Relaxed structures: ZnSnO3

Films of ZnSnO3 with (11-20) faces were cut to different thicknesses. Each has the bulk's composition, and bare surfaces. The in-plane lattice was held at the bulk's, and all atoms relaxed.

The (11-20) surface of ZnSnO3 (R-3), 5.3 Å film, relaxed in HSE06:
20
Lattice="7.7137 -0.0347 0 -0.4244 5.5951 0 0 0 17.7596" pbc="T T F"
O 4.791 2.979 6.744
O 0.156 4.522 6.671
O 3.057 0.204 6.831
Zn 3.067 3.933 7.214
Sn 6.125 4.255 7.497
Sn 1.296 0.592 7.618
Zn 4.456 1.308 7.808
O 7.033 0.758 8.012
O 2.004 2.509 8.125
O 4.426 4.955 8.489
O 6.509 3.386 9.271
O 1.64 0.271 9.635
O 4.325 1.988 9.748
Zn 6.903 1.438 9.952
Sn 2.349 2.188 10.142
Sn 4.809 4.086 10.262
Zn 0.153 4.443 10.546
O 0.587 2.576 10.929
O 6.143 5.362 11.016
O 3.064 3.853 11.089

The (11-20) surface of ZnSnO3 (R-3), 5.3 Å film, relaxed in PBEsol:
20
Lattice="7.7082 0 0 -0.399 5.5755 0 0 0 17.7596" pbc="T T F"
O 0.196 4.487 6.648
O 4.782 2.975 6.737
O 3.074 0.224 6.804
Zn 3.08 3.942 7.248
Sn 6.139 4.266 7.482
Sn 1.296 0.599 7.603
Zn 4.46 1.331 7.816
O 7.004 0.799 7.997
O 2.01 2.53 8.13
O 4.426 4.974 8.492
O 6.538 3.39 9.268
O 1.644 0.258 9.63
O 4.358 1.989 9.763
Zn 6.903 1.457 9.944
Sn 2.359 2.189 10.157
Sn 4.824 4.098 10.278
Zn 0.176 4.422 10.511
O 0.58 2.564 10.955
O 6.181 5.389 11.023
O 3.06 3.877 11.111

The (11-20) surface of ZnSnO3 (R-3), 5.3 Å film, relaxed in r2SCAN:
20
Lattice="7.7076 -0.0149 0 -0.4097 5.5818 0 0 0 17.7596" pbc="T T F"
O 0.185 4.496 6.668
O 3.068 0.221 6.819
O 4.779 2.972 6.75
Zn 3.063 3.939 7.242
Sn 6.128 4.262 7.484
Sn 1.294 0.606 7.602
Zn 4.469 1.312 7.815
O 7.008 0.785 7.996
O 2.007 2.522 8.137
O 4.422 4.96 8.497
O 6.525 3.39 9.263
O 1.642 0.261 9.622
O 4.348 1.984 9.764
Zn 6.887 1.456 9.944
Sn 2.355 2.178 10.158
Sn 4.819 4.089 10.275
Zn 0.176 4.426 10.518
O 0.581 2.563 10.941
O 6.168 5.378 11.009
O 3.054 3.869 11.091

The (11-20) surface of ZnSnO3 (R-3), 8.0 Å film, relaxed in HSE06:
30
Lattice="7.7137 -0.0347 0 -0.4244 5.5951 0 0 0 20.4134" pbc="T T F"
O 0.119 4.378 6.623
O 3.108 0.018 6.735
O 4.872 2.868 6.747
Zn 3.111 3.771 7.285
Sn 1.31 0.442 7.475
Zn 4.511 1.138 7.62
Sn 6.156 4.14 7.591
O 7.028 0.672 7.951
O 2.035 2.289 8.108
O 4.438 4.792 8.535
O 1.288 5.544 9.387
O 6.656 3.451 9.455
O 4.456 1.933 9.555
Zn 6.696 1.391 9.803
Sn 2.509 1.694 10.077
Sn 4.781 3.866 10.336
Zn 0.593 4.169 10.611
O 2.833 3.628 10.858
O 6.002 0.017 11.027
O 0.634 2.109 10.958
O 2.851 0.769 11.879
O 5.254 3.272 12.305
O 0.262 4.888 12.463
Sn 1.134 1.42 12.822
Zn 2.779 4.422 12.794
Sn 5.98 5.119 12.938
Zn 4.178 1.79 13.128
O 2.418 2.692 13.666
O 4.182 5.543 13.678
O 7.17 1.183 13.791

The (11-20) surface of ZnSnO3 (R-3), 8.0 Å film, relaxed in PBEsol:
30
Lattice="7.7082 0 0 -0.399 5.5755 0 0 0 20.4134" pbc="T T F"
O 0.145 4.352 6.584
O 3.122 0.032 6.712
O 4.863 2.868 6.729
Zn 3.122 3.775 7.306
Sn 1.305 0.451 7.453
Zn 4.52 1.153 7.623
Sn 6.169 4.147 7.577
O 6.997 0.717 7.943
O 2.028 2.317 8.1
O 4.436 4.813 8.531
O 1.306 5.516 9.378
O 6.685 3.464 9.456
O 4.481 1.937 9.551
Zn 6.707 1.41 9.803
Sn 2.514 1.696 10.069
Sn 4.795 3.88 10.344
Zn 0.602 4.166 10.61
O 2.828 3.638 10.863
O 6.003 0.059 11.036
O 0.624 2.111 10.957
O 2.874 0.763 11.882
O 5.281 3.258 12.313
O 0.312 4.858 12.471
Sn 1.14 1.429 12.837
Zn 2.79 4.422 12.79
Sn 6.004 5.125 12.96
Zn 4.187 1.801 13.107
O 2.446 2.708 13.684
O 4.187 5.544 13.701
O 7.164 1.223 13.829

The (11-20) surface of ZnSnO3 (R-3), 8.0 Å film, relaxed in r2SCAN:
30
Lattice="7.7076 -0.0149 0 -0.4097 5.5818 0 0 0 20.4134" pbc="T T F"
O 0.138 4.364 6.61
O 3.114 0.038 6.73
O 4.858 2.87 6.745
Zn 3.104 3.78 7.305
Sn 1.301 0.46 7.458
Zn 4.529 1.143 7.626
Sn 6.158 4.147 7.58
O 6.999 0.704 7.945
O 2.02 2.315 8.112
O 4.432 4.802 8.538
O 1.292 5.529 9.376
O 6.67 3.462 9.452
O 4.469 1.935 9.554
Zn 6.695 1.407 9.812
Sn 2.51 1.693 10.072
Sn 4.787 3.874 10.341
Zn 0.603 4.16 10.602
O 2.829 3.632 10.86
O 6.006 0.038 11.037
O 0.628 2.105 10.961
O 2.866 0.765 11.875
O 5.277 3.252 12.301
O 0.299 4.863 12.468
Sn 1.14 1.42 12.833
Zn 2.769 4.423 12.787
Sn 5.996 5.107 12.955
Zn 4.194 1.787 13.109
O 2.44 2.697 13.668
O 4.184 5.529 13.684
O 7.159 1.203 13.804

The (11-20) surface of ZnSnO3 (R-3), 10.6 Å film, relaxed in HSE06:
40
Lattice="7.7137 -0.0347 0 -0.4244 5.5951 0 0 0 23.0672" pbc="T T F"
O 0.166 4.307 6.581
O 4.9 2.739 6.705
O 2.701 5.509 6.716
Zn 3.122 3.653 7.257
Sn 1.347 0.357 7.494
Sn 6.199 4.016 7.526
Zn 4.517 1.024 7.599
O 7.08 0.525 8.01
O 2.051 2.198 8.147
O 4.474 4.658 8.466
O 6.695 3.294 9.372
O 1.402 5.419 9.387
O 4.456 1.767 9.516
Zn 6.705 1.224 9.874
Sn 2.547 1.556 10.154
Sn 4.793 3.707 10.234
Zn 0.623 3.964 10.437
O 2.859 3.528 10.836
O 0.671 1.941 10.983
O 5.521 5.414 11.05
O 5.413 2.927 12.017
O 2.974 0.839 12.084
O 0.361 4.848 12.231
Zn 2.597 4.411 12.63
Sn 6.141 4.634 12.833
Sn 1.098 1.224 12.914
Zn 4.654 1.522 13.193
O 6.903 0.978 13.551
O 1.819 2.956 13.681
O 4.239 5.047 13.695
O 6.46 3.682 14.602
O 1.594 0.583 14.92
O 4.278 2.22 15.057
Zn 6.842 1.722 15.468
Sn 4.735 4.324 15.542
Sn 2.298 2.423 15.574
Zn 0.098 4.722 15.81
O 6.459 0.006 16.363
O 0.519 2.866 16.351
O 3.055 4.069 16.486
